Relaxed structures: Sc2O3

In Sc2O3, one Sc atom in 16 (site 1 of 2) was replaced by Gd, Ta or W. All runs used one cell of 40 atoms, in which the atoms and the lattice relaxed.

Sc2O3 (Ia-3), relaxed in PBEsol:
{"group": "Ia-3", "cell": {"a": 9.788}, "sites": [["O", "48e", 0.1085, 0.1545, 0.6189], ["Sc", "8b", 0.25, 0.25, 0.25], ["Sc", "24d", 0, 0.25, 0.4636]]}

Sc2O3 (Ia-3), relaxed in HSE12s:
{"group": "Ia-3", "cell": {"a": 9.796}, "sites": [["O", "48e", 0.1089, 0.1543, 0.6186], ["Sc", "8b", 0.25, 0.25, 0.25], ["Sc", "24d", 0, 0.25, 0.4642]]}

Gd substituting for Sc (site 1 of 2) in Sc2O3 (Ia-3), 1 in 16, spin-polarized, relaxed in PBEsol:
{"group": "R-3", "cell": {"a": 13.955, "c": 8.491}, "sites": [["Gd", "3a", 0, 0, 0], ["O", "18f", 0.002, 0.7275, 0.2654], ["O", "18f", 0.007, 0.4812, 0.7565], ["O", "18f", 0.0638, 0.1623, 0.3883], ["O", "18f", 0.0762, 0.9097, 0.8804], ["Sc", "9e", 0, 0.5, 0], ["Sc", "18f", 0.0104, 0.7695, 0.0252], ["Sc", "18f", 0.0721, 0.1799, 0.6405]]}

Gd substituting for Sc (site 1 of 2) in Sc2O3 (Ia-3), 1 in 16, spin-polarized, relaxed in r2SCAN:
{"group": "R-3", "cell": {"a": 14.026, "c": 8.533}, "sites": [["Gd", "3a", 0, 0, 0], ["O", "18f", 0.0021, 0.7274, 0.2656], ["O", "18f", 0.007, 0.4811, 0.7566], ["O", "18f", 0.0637, 0.1622, 0.3883], ["O", "18f", 0.0763, 0.9096, 0.8802], ["Sc", "9e", 0, 0.5, 0], ["Sc", "18f", 0.0101, 0.7691, 0.0248], ["Sc", "18f", 0.0723, 0.1798, 0.6407]]}

Gd substituting for Sc (site 1 of 2) in Sc2O3 (Ia-3), 1 in 16, spin-polarized, relaxed in HSE12s:
{"group": "R-3", "cell": {"a": 13.972, "c": 8.499}, "sites": [["Gd", "3b", 0, 0, 0.5], ["O", "18f", 0.002, 0.7277, 0.766], ["O", "18f", 0.0073, 0.4816, 0.2567], ["O", "18f", 0.0638, 0.1623, 0.8888], ["O", "18f", 0.0768, 0.9098, 0.3803], ["Sc", "9d", 0, 0.5, 0.5], ["Sc", "18f", 0.0101, 0.769, 0.5248], ["Sc", "18f", 0.0724, 0.1799, 0.1407]]}

Gd substituting for Sc (site 1 of 2) in Sc2O3 (Ia-3), 1 in 16, spin-polarized, relaxed in HSE06:
{"group": "R-3", "cell": {"a": 14.012, "c": 8.523}, "sites": [["Gd", "3b", 0, 0, 0.5], ["O", "18f", 0.002, 0.7276, 0.7658], ["O", "18f", 0.0072, 0.4815, 0.2566], ["O", "18f", 0.0638, 0.1623, 0.8887], ["O", "18f", 0.0766, 0.9099, 0.3803], ["Sc", "9d", 0, 0.5, 0.5], ["Sc", "18f", 0.0102, 0.7691, 0.5248], ["Sc", "18f", 0.0723, 0.1799, 0.1406]]}

Ta substituting for Sc (site 1 of 2) in Sc2O3 (Ia-3), 1 in 16, spin-polarized, relaxed in PBEsol:
{"group": "R-3", "cell": {"a": 13.866, "c": 8.464}, "sites": [["O", "18f", 0, 0.7279, 0.2615], ["O", "18f", 0.0072, 0.4801, 0.7537], ["O", "18f", 0.0639, 0.1636, 0.3898], ["O", "18f", 0.0706, 0.9173, 0.8851], ["Sc", "9e", 0, 0.5, 0], ["Sc", "18f", 0.0131, 0.7729, 0.0242], ["Sc", "18f", 0.0707, 0.1774, 0.642], ["Ta", "3a", 0, 0, 0]]}

Ta substituting for Sc (site 1 of 2) in Sc2O3 (Ia-3), 1 in 16, spin-polarized, relaxed in r2SCAN:
{"group": "R-3", "cell": {"a": 13.938, "c": 8.501}, "sites": [["O", "18f", 0.0003, 0.7279, 0.2624], ["O", "18f", 0.0072, 0.4803, 0.754], ["O", "18f", 0.0638, 0.1635, 0.3898], ["O", "18f", 0.0717, 0.9165, 0.8848], ["Sc", "9e", 0, 0.5, 0], ["Sc", "18f", 0.0124, 0.7726, 0.024], ["Sc", "18f", 0.071, 0.1775, 0.6428], ["Ta", "3a", 0, 0, 0]]}

W substituting for Sc (site 1 of 2) in Sc2O3 (Ia-3), 1 in 16, spin-polarized, relaxed in PBEsol:
{"group": "R-3", "cell": {"a": 13.842, "c": 8.478}, "sites": [["O", "18f", 0.0002, 0.7274, 0.7629], ["O", "18f", 0.0078, 0.4807, 0.2544], ["O", "18f", 0.064, 0.1635, 0.8901], ["O", "18f", 0.0717, 0.9163, 0.3831], ["Sc", "9d", 0, 0.5, 0.5], ["Sc", "18f", 0.0124, 0.7739, 0.5248], ["Sc", "18f", 0.0711, 0.178, 0.1425], ["W", "3b", 0, 0, 0.5]]}

W substituting for Sc (site 1 of 2) in Sc2O3 (Ia-3), 1 in 16, spin-polarized, relaxed in r2SCAN:
{"group": "R-3", "cell": {"a": 13.922, "c": 8.51}, "sites": [["O", "18f", 0.0004, 0.7275, 0.2631], ["O", "18f", 0.0076, 0.4806, 0.7545], ["O", "18f", 0.0638, 0.1633, 0.3898], ["O", "18f", 0.0725, 0.916, 0.8835], ["Sc", "9e", 0, 0.5, 0], ["Sc", "18f", 0.0121, 0.7733, 0.0243], ["Sc", "18f", 0.0712, 0.1779, 0.6429], ["W", "3a", 0, 0, 0]]}

W substituting for Sc (site 1 of 2) in Sc2O3 (Ia-3), 1 in 16, spin-polarized, relaxed in HSE12s:
{"group": "R-3", "cell": {"a": 13.867, "c": 8.475}, "sites": [["O", "18f", 0.0003, 0.7277, 0.7634], ["O", "18f", 0.0079, 0.4811, 0.2545], ["O", "18f", 0.0638, 0.1634, 0.8904], ["O", "18f", 0.0731, 0.9162, 0.3837], ["Sc", "9d", 0, 0.5, 0.5], ["Sc", "18f", 0.0119, 0.7731, 0.5241], ["Sc", "18f", 0.0712, 0.1779, 0.143], ["W", "3b", 0, 0, 0.5]]}

W substituting for Sc (site 1 of 2) in Sc2O3 (Ia-3), 1 in 16, spin-polarized, relaxed in HSE06:
{"group": "R-3", "cell": {"a": 13.906, "c": 8.501}, "sites": [["O", "18f", 0.0003, 0.7277, 0.2634], ["O", "18f", 0.0078, 0.4809, 0.7545], ["O", "18f", 0.0638, 0.1634, 0.3903], ["O", "18f", 0.0728, 0.9162, 0.8836], ["Sc", "9e", 0, 0.5, 0], ["Sc", "18f", 0.0121, 0.7733, 0.0243], ["Sc", "18f", 0.0712, 0.178, 0.6429], ["W", "3a", 0, 0, 0]]}
